Computed properties of EuMgAl3 (I-4m2)

This crystal was derived from SrMgAl3 (I-4m2) by replacing Sr by Eu.

How was it computed?
We optimised the atoms and lattice with plane-wave PBEsol in our DFT code, keeping the symmetry. For comparison we relaxed it with the hybrid HSE06 (our DFT code).

Computing times, on virtual CPUs of a shared AMD EPYC server
Method | k-points | One run
PBEsol (our DFT code) | 9×9×9 | 52 s on 1 CPU
r2SCAN+SOC (VASP) | 9×9×9 | not given
r2SCAN (VASP) | 9×9×9 | not given
HISS (our DFT code) | 7×7×7 | 54 s on 6 CPUs
HSE06 (our DFT code) | 7×7×7 | 61 s on 6 CPUs
One run is the wall time to compute the 5-atom cell from scratch, at fixed geometry with those k-points, plus any analysis of its bands, orbitals and charges, which differs between methods.

PBEsol: Without U the 4f levels lie too near the Fermi level. HSE06: An open 4f shell can settle in one of several states, which need not be the lowest. HSE06 tends to make a metal's bands too wide and its moments too large, so a GGA is often nearer to measurement. Bulk EuMgAl3 was computed with parallel spins. At its relaxed geometry under PBEsol, the lower of two antiparallel starts ends within 15 meV per magnetic atom, so the true order is left open.

Where are the atoms?
The crystal is tetragonal (I-4m2). Its primitive cell in JSON:
{"lattice_angstrom": [[-4.3238, 0.0, 0.0], [0.0, 4.3238, 0.0], [2.1619, -2.1619, -5.8162]], "species": ["Mg", "Al", "Al", "Al", "Eu"], "fractional": [[0.25, 0.75, 0.5], [0.75, 0.25, 0.5], [0.6084, 0.6084, 0.2168], [0.3916, 0.3916, 0.7832], [0.0, 0.0, 0.0]]}

What does the calculation predict?
Property | Method and value
Formation energy (eV/atom) | PBEsol gives −0.250, HSE06 gives −0.262
Spin moment per atom (μB) | PBEsol gives 1.39, HSE06 gives 1.42
Volume per atom (Å³) | PBEsol gives 21.75, HSE06 gives 22.93
Bulk modulus (GPa) | PBEsol gives 56, HSE06 gives 51

It has no band gap in PBEsol, and the states at the Fermi level are mainly Eu f. It has none in HISS or HSE06 either.

What is known of its stability?
At 0 K, PBEsol finds no imaginary vibration at the zone centre.